Relaxed structures: In3GaP2As2

In In3GaP2As2, one As atom in 8 (next to 3 Ga and 1 In) was replaced by Si or Se. All runs used one cell of 32 atoms, in which the atoms and the lattice relaxed.

In3GaP2As2 (R3m), relaxed in r2SCAN:
{"group": "R3m", "cell": {"a": 4.171, "c": 40.903}, "sites": [["As", "3a", 0, 0, 0.434], ["As", "3a", 0, 0, 0.9391], ["Ga", "3a", 0, 0, 0.7487], ["In", "3a", 0, 0, 0.0034], ["In", "3a", 0, 0, 0.2487], ["In", "3a", 0, 0, 0.4987], ["P", "3a", 0, 0, 0.1864], ["P", "3a", 0, 0, 0.691]]}

Si substituting for As (next to 3 Ga and 1 In) in In3GaP2As2 (R3m), 1 in 8, relaxed in r2SCAN:
{"group": "R3m", "cell": {"a": 8.314, "c": 41.078}, "sites": [["As", "3a", 0, 0, 0.0605], ["As", "9b", 0.002, 0.501, 0.5662], ["As", "9b", 0.1667, 0.3334, 0.3939], ["Ga", "3a", 0, 0, 0.2508], ["Ga", "9b", 0.0098, 0.5049, 0.2508], ["In", "3a", 0, 0, 0.5034], ["In", "3a", 0, 0, 0.752], ["In", "3a", 0, 0, 0.9964], ["In", "9b", 0.0004, 0.5002, 0.7518], ["In", "9b", 0.167, 0.3341, 0.3296], ["In", "9b", 0.1675, 0.3349, 0.8351], ["P", "3a", 0, 0, 0.3086], ["P", "3a", 0, 0, 0.8139], ["P", "9b", 0.1673, 0.3345, 0.642], ["P", "9b", 0.1673, 0.3347, 0.1468], ["Si", "3a", 0, 0, 0.5658]]}

Si substituting for As (next to 3 Ga and 1 In) in In3GaP2As2 (R3m), 1 in 8, relaxed in PBE:
{"group": "R3m", "cell": {"a": 8.403, "c": 41.499}, "sites": [["As", "3a", 0, 0, 0.9395], ["As", "9b", 0.1667, 0.3334, 0.2727], ["As", "9b", 0.1678, 0.3356, 0.7672], ["Ga", "3a", 0, 0, 0.7493], ["Ga", "9b", 0.172, 0.3439, 0.0825], ["In", "3a", 0, 0, 0.0037], ["In", "3a", 0, 0, 0.2479], ["In", "3a", 0, 0, 0.4967], ["In", "9b", 0.0007, 0.5004, 0.0039], ["In", "9b", 0.0017, 0.5008, 0.4983], ["In", "9b", 0.1669, 0.3338, 0.5814], ["P", "3a", 0, 0, 0.1861], ["P", "3a", 0, 0, 0.6913], ["P", "9b", 0.0011, 0.5005, 0.6913], ["P", "9b", 0.0015, 0.5007, 0.1865], ["Si", "3a", 0, 0, 0.4343]]}

Se substituting for As (next to 3 Ga and 1 In) in In3GaP2As2 (R3m), 1 in 8, relaxed in r2SCAN (doubtful):
{"group": "R3m", "cell": {"a": 8.391, "c": 40.947}, "sites": [["As", "3a", 0, 0, 0.9388], ["As", "9b", 0.0012, 0.5006, 0.4342], ["As", "9b", 0.1669, 0.3338, 0.2723], ["Ga", "3a", 0, 0, 0.7484], ["Ga", "9b", 0.0133, 0.5066, 0.7482], ["In", "3a", 0, 0, 0.0033], ["In", "3a", 0, 0, 0.2492], ["In", "3a", 0, 0, 0.5008], ["In", "9b", 0.1667, 0.3335, 0.5821], ["In", "9b", 0.167, 0.334, 0.3368], ["In", "9b", 0.1675, 0.335, 0.8323], ["P", "3a", 0, 0, 0.1866], ["P", "3a", 0, 0, 0.6907], ["P", "9b", 0.1669, 0.3338, 0.0241], ["P", "9b", 0.1673, 0.3347, 0.5194], ["Se", "3a", 0, 0, 0.434]]}

Se substituting for As (next to 3 Ga and 1 In) in In3GaP2As2 (R3m), 1 in 8, relaxed in PBE:
{"group": "R3m", "cell": {"a": 8.487, "c": 41.394}, "sites": [["As", "3a", 0, 0, 0.4388], ["As", "9b", 0.0019, 0.5009, 0.9343], ["As", "9b", 0.1669, 0.3337, 0.7722], ["Ga", "3a", 0, 0, 0.2481], ["Ga", "9b", 0.0133, 0.5066, 0.248], ["In", "3a", 0, 0, 0.0012], ["In", "3a", 0, 0, 0.5034], ["In", "3a", 0, 0, 0.749], ["In", "9b", 0.1667, 0.3334, 0.0821], ["In", "9b", 0.167, 0.3341, 0.8367], ["In", "9b", 0.1675, 0.335, 0.3325], ["P", "3a", 0, 0, 0.1905], ["P", "3a", 0, 0, 0.6866], ["P", "9b", 0.167, 0.334, 0.5239], ["P", "9b", 0.1674, 0.3348, 0.0195], ["Se", "3a", 0, 0, 0.9341]]}
